CuAgGa2Se2Te2 (P1)

This crystal was derived from CuAlSeTe (Cc) by replacing 50% of the Cu by Ag in an ordered pattern, then replacing Al by Ga.

Method
Our DFT code relaxed the cell in r2SCAN, with our DFT code's soft PAW datasets, plane waves to 500 eV, Gaussian smearing of 0.02 eV. That geometry also served for the hybrid HSE06 (VASP). A copy was also relaxed with PBEsol (our DFT code).

Computing times, on virtual CPUs of a shared AMD EPYC server
Method | k-points | One run
r2SCAN (our DFT code) | 5×5×5 | 2.8 min on 1 CPU
PBEsol (our DFT code) | 5×5×5 | 1.9 min on 1 CPU
mBJ (VASP) | 5×5×5 | not given
HSE06 (VASP) | 3×3×3 | not given
HISS (our DFT code) | 3×3×3 | 2.7 min on 1 CPU
One run is the wall time to compute the 8-atom cell from scratch, at fixed geometry with those k-points, plus any analysis of its bands, orbitals and charges, which differs between methods. Semilocal runs correct the energies, forces and stresses of HISS (our DFT code) for a coarse k-mesh, and a single run's time leaves them out.

Spin-orbit coupling is left out of the properties listed below, though the crystal holds Te.

Structure
The crystal is triclinic, P1 (No. 1), with a = 5.974 Å, b = 5.983 Å, c = 7.134 Å, α = 113.8°, β = 114.4°, γ = 90.0°. Its sites are Ga (0.638, 0.406, 0.499), (0.408, 0.638, 0.000); Ag (0.859, 0.138, 0.000); Cu (0.137, 0.864, 0.500); Se (0.760, 0.537, 0.264), (0.494, 0.742, 0.735); Te (0.023, 0.262, 0.740), (0.274, 0.006, 0.260).

Properties
Band gap (eV): r2SCAN gives 0.59, HSE06 gives 1.22, PBEsol gives 0.17
Formation energy (eV/atom): r2SCAN gives −0.429, PBEsol gives −0.316
Volume per atom (Å³): r2SCAN gives 26.03, PBEsol gives 25.44
Bulk modulus (GPa): PBEsol gives 58
Harmonic-mean electron mass (m_e): r2SCAN gives 0.075
Harmonic-mean hole mass (m_e): r2SCAN gives 0.19

In r2SCAN the gap is direct; the valence edge is mainly Te p, Se p and Cu d. The hybrid HISS in our DFT code disagrees on the band gap, giving 1.74 eV.

Stability
At 0 K, r2SCAN finds no imaginary vibration at the zone centre.